Computed properties of V6CoSe2 (P-62m)

This crystal was built from Ti6CoSe2 (P-62m) by replacing Ti by V.

Method
Structure relaxed by r2SCAN in our DFT code. Also run on that structure: the hybrid HSE06 (our DFT code). Relaxed separately: PBEsol (our DFT code) and the machine-learned potential MACE-MPA-0.

Computing times, on virtual CPUs of a shared AMD EPYC server
Method | k-points | One run
r2SCAN (our DFT code) | 6×6×10 | 69 s on 1 CPU
PBEsol (our DFT code) | 6×6×10 | 38 s on 1 CPU
SCAN (VASP) | 6×6×10 | not given
HSE06 (our DFT code) | 6×6×10 | 80 s on 8 CPUs
MACE-MPA-0 | n/a | under 1 s on 1 CPU
PBEsol+DMFT (w2dynamics) | 10×6×6 | not given
One run is the wall time to compute the 9-atom cell from scratch, at fixed geometry with those k-points, plus any analysis of its bands, orbitals and charges, which differs between methods. DMFT's k-points and times are for primitive cells, which can have fewer atoms, and one run covers its bands and all the iterations of its loop.

The properties listed below are for a state with no moment on Co. HSE06 tends to make a metal's bands too wide and its moments too large, so a GGA is often nearer to measurement. The density of states is a broadened average over interpolated bands, and can be 20% or more from the value at the Fermi level itself.

Structure
The crystal is hexagonal (P-62m). Its primitive cell in extended XYZ format, in Å:
9
Lattice="6.4882 0 0 -3.2441 5.6189 0 0 0 3.3221" pbc="T T T"
V 2.579 0 0
V 1.955 3.386 0
V -1.289 2.233 0
V 4.89 0 1.661
V 0.799 1.384 1.661
V -2.445 4.235 1.661
Co 0 0 0
Se 0 3.746 1.661
Se 3.244 1.873 1.661

Stability
At 0 K, PBEsol finds it unstable, with imaginary vibration at the zone centre (down to 72i cm⁻¹).

Properties
Property | r2SCAN | HSE06 | PBEsol | MACE-MPA-0
Formation energy (eV/atom) | −0.224 | n/a | −0.264 | −0.236
Volume per atom (Å³) | 13.46 | n/a | 13.18 | 13.19
Bulk modulus (GPa) | n/a | n/a | 194 | 154
Density of states at E_F (states/eV per atom) | 0.99 | 0.53 | 1.10 | n/a
Shear modulus (GPa) | n/a | n/a | 68 | 54
Debye temperature from elasticity (K) | n/a | n/a | 431 | 384
Highest phonon at Γ (cm⁻¹) | n/a | n/a | 334 | 253

It has no band gap in r2SCAN, and the states at the Fermi level are mainly V d. It has none in HSE06 either. Dynamical mean-field theory (PBEsol+DMFT in w2dynamics; U = 7.3 eV and J = 0.88 eV on Co d; U = 4.9 eV and J = 0.64 eV on V d; a static U of 3 eV on Se p) describes the paramagnet at 600 K. Such results depend on U and J, and some true Mott insulators stay metals. The paramagnet is a Fermi liquid. It has a mass enhancement of 1.4 and no large unscreened d moment.